Crystal record: Te4As3PI4 (P3m1)

Te4As3PI4 was derived from TeAsI (P3m1) by replacing 25% of the As by P in an ordered pattern.

Structure relaxed by r2SCAN+D3(BJ) in our DFT code. Also run on that structure: LDA+SOC (VASP). Relaxed separately: the hybrid HSE06+D3 (VASP) and rVV10 (our DFT code).

Computing times, on virtual CPUs of a shared AMD EPYC server
Method | k-points | One run
r2SCAN+D3(BJ) (our DFT code) | 4×4×4 | 76 s on 1 CPU
rVV10 (our DFT code) | 4×4×4 | 45 s on 1 CPU
LDA+SOC (VASP) | 4×4×4 | not given
r2SCAN+rVV10 (VASP) | 4×4×4 | not given
SCAN+rVV10 (VASP) | 4×4×4 | not given
HSE06+D3 (VASP) | 2×2×2 | not given
DSH (our DFT code) | 2×2×2 | 67 s on 1 CPU
One run is the wall time to compute the 12-atom cell from scratch, at fixed geometry with those k-points, plus any analysis of its bands, orbitals and charges, which differs between methods. One run of DSH (our DFT code) leaves out the run for its permittivity. Semilocal runs correct the energies, forces and stresses of HSE06+D3 (VASP) for a coarse k-mesh, and a single run's time leaves them out.

The formation energy's elemental references include the I2 molecule and orthorhombic P. HSE06+D3 (VASP): In tests on layered crystals, this functional mostly had a layer's own lattice within 1%, but put the layers 2 to 3% too far apart. The HSE06+D3 k-mesh is coarse, which can put its gap about 0.1 eV off.

data_Te4As3PI4
_symmetry_space_group_name_H-M 'P3m1'
_symmetry_Int_Tables_number 156
_cell_length_a 8.034
_cell_length_b 8.034
_cell_length_c 6.74
_cell_angle_alpha 90
_cell_angle_beta 90
_cell_angle_gamma 120
loop_
_atom_site_label
_atom_site_fract_x
_atom_site_fract_y
_atom_site_fract_z
P1 0 0 0.0255
As1 0.004 0.502 0.9964
Te1 0.3239 0.1619 0.2299
Te2 0.3333 0.6667 0.2267
I1 0.166 0.332 0.7183
I2 0.6667 0.3333 0.7027

Property | Method and value
Band gap (eV) | r2SCAN+D3(BJ) gives 1.10, HSE06+D3 gives 1.38, rVV10 gives 0.83, LDA+SOC gives 0.64
Formation energy (eV/atom) | r2SCAN+D3(BJ) gives −0.193, rVV10 gives −0.262
Volume per atom (Å³) | r2SCAN+D3(BJ) gives 31.40, HSE06+D3 gives 31.10, rVV10 gives 32.36
Bulk modulus (GPa) | rVV10 gives 29
Harmonic-mean electron mass (m_e) | rVV10 gives 1.163
Harmonic-mean hole mass (m_e) | r2SCAN+D3(BJ) gives 0.50, rVV10 gives 0.39
Shear modulus (GPa) | rVV10 gives 16

In r2SCAN+D3(BJ) the gap is indirect; the valence edge is mainly Te p and I p.

At 0 K, r2SCAN+D3(BJ) finds no imaginary vibration at the zone centre.